Relaxed structures: Y2AuAg3

Films of Y2AuAg3 with (110) faces were cut to different thicknesses. Each has the bulk's composition, and bare surfaces. The in-plane lattice was held at the bulk's, and all atoms relaxed.

Y2AuAg3 (P4mm), relaxed in r2SCAN:
{"group": "P4mm", "cell": {"a": 3.73, "c": 9.116}, "sites": [["Ag", "1a", 0, 0, 0.3268], ["Ag", "1a", 0, 0, 0.6653], ["Ag", "1b", 0.5, 0.5, 0.82], ["Au", "1b", 0.5, 0.5, 0.1565], ["Y", "1a", 0, 0, 0.0002], ["Y", "1b", 0.5, 0.5, 0.4906]]}

The (110) surface of Y2AuAg3 (P4mm), 5.2 Å film, relaxed in r2SCAN:
12
Lattice="9.1161 0 0 0 5.2752 0 0 0 15.606" pbc="T T F"
Y 4.683 0 6.376
Y 9.088 2.638 6.438
Ag 1.575 0 6.619
Au 7.726 0 6.6
Ag 6.072 2.638 6.619
Ag 3.133 2.638 6.653
Ag 3.133 0 8.953
Ag 6.072 0 8.987
Ag 1.575 2.638 8.987
Au 7.726 2.638 9.006
Y 9.088 0 9.168
Y 4.683 2.638 9.229

The (110) surface of Y2AuAg3 (P4mm), 5.2 Å film, relaxed in PBEsol:
12
Lattice="9.0238 0 0 0 5.212 0 0 0 15.606" pbc="T T F"
Y 4.626 0 6.384
Y 9.008 2.606 6.436
Ag 1.55 0 6.642
Au 7.646 0 6.63
Ag 6.012 2.606 6.641
Ag 3.107 2.606 6.669
Ag 3.107 0 8.937
Ag 6.012 0 8.965
Ag 1.55 2.606 8.964
Au 7.646 2.606 8.976
Y 9.008 0 9.17
Y 4.626 2.606 9.222

The (110) surface of Y2AuAg3 (P4mm), 7.8 Å film, relaxed in r2SCAN:
18
Lattice="9.1161 0 0 0 5.2752 0 0 0 18.212" pbc="T T F"
Y 4.671 0 6.374
Y 9.099 2.638 6.448
Ag 1.633 0 6.624
Au 7.669 0 6.588
Ag 3.068 2.638 6.601
Ag 6.115 2.638 6.572
Y 0.005 0 9.106
Ag 3.139 0 9.106
Ag 6.079 0 9.106
Ag 1.594 2.638 9.106
Y 4.646 2.638 9.106
Au 7.738 2.638 9.106
Ag 1.633 0 11.588
Au 7.669 0 11.624
Ag 3.068 2.638 11.611
Ag 6.115 2.638 11.64
Y 4.671 0 11.838
Y 9.099 2.638 11.763

The (110) surface of Y2AuAg3 (P4mm), 7.8 Å film, relaxed in PBEsol:
18
Lattice="9.0238 0 0 0 5.212 0 0 0 18.212" pbc="T T F"
Y 4.616 0 6.404
Y 9.018 2.606 6.463
Au 7.585 0 6.631
Ag 3.039 2.606 6.633
Ag 6.062 2.606 6.613
Ag 1.612 0 6.652
Y 0.017 0 9.106
Ag 3.108 0 9.106
Ag 6.021 0 9.106
Ag 1.57 2.606 9.106
Y 4.591 2.606 9.106
Au 7.658 2.606 9.106
Ag 1.612 0 11.56
Au 7.585 0 11.581
Ag 3.039 2.606 11.579
Ag 6.062 2.606 11.599
Y 9.018 2.606 11.749
Y 4.616 0 11.808

The (110) surface of Y2AuAg3 (P4mm), 10.4 Å film, relaxed in r2SCAN:
24
Lattice="9.1161 0 0 0 5.2752 0 0 0 20.818" pbc="T T F"
Y 4.666 0 6.354
Y 9.102 2.638 6.423
Ag 1.616 0 6.586
Au 7.684 0 6.559
Ag 3.07 2.638 6.59
Ag 6.108 2.638 6.554
Ag 3.097 0 9.067
Ag 6.109 0 9.061
Y 9.115 0 9.105
Ag 1.624 2.638 9.106
Y 4.651 2.638 9.106
Au 7.712 2.638 9.073
Ag 1.624 0 11.711
Y 4.651 0 11.712
Au 7.712 0 11.745
Y 9.115 2.638 11.713
Ag 3.097 2.638 11.751
Ag 6.109 2.638 11.757
Ag 3.07 0 14.228
Ag 1.616 2.638 14.232
Ag 6.108 0 14.264
Au 7.684 2.638 14.258
Y 9.102 0 14.395
Y 4.666 2.638 14.463

The (110) surface of Y2AuAg3 (P4mm), 10.4 Å film, relaxed in PBEsol:
24
Lattice="9.0238 0 0 0 5.212 0 0 0 20.818" pbc="T T F"
Y 4.612 0 6.402
Y 9.019 2.606 6.458
Ag 1.596 0 6.631
Au 7.6 0 6.614
Ag 3.042 2.606 6.633
Ag 6.053 2.606 6.604
Y 0.009 0 9.124
Ag 3.065 0 9.084
Ag 6.053 0 9.082
Ag 1.603 2.606 9.115
Y 4.598 2.606 9.123
Au 7.626 2.606 9.086
Ag 1.603 0 11.703
Y 4.598 0 11.695
Au 7.626 0 11.732
Y 0.009 2.606 11.694
Ag 3.065 2.606 11.734
Ag 6.053 2.606 11.736
Ag 3.042 0 14.185
Ag 6.053 0 14.214
Ag 1.596 2.606 14.187
Au 7.6 2.606 14.204
Y 9.019 0 14.36
Y 4.612 2.606 14.416
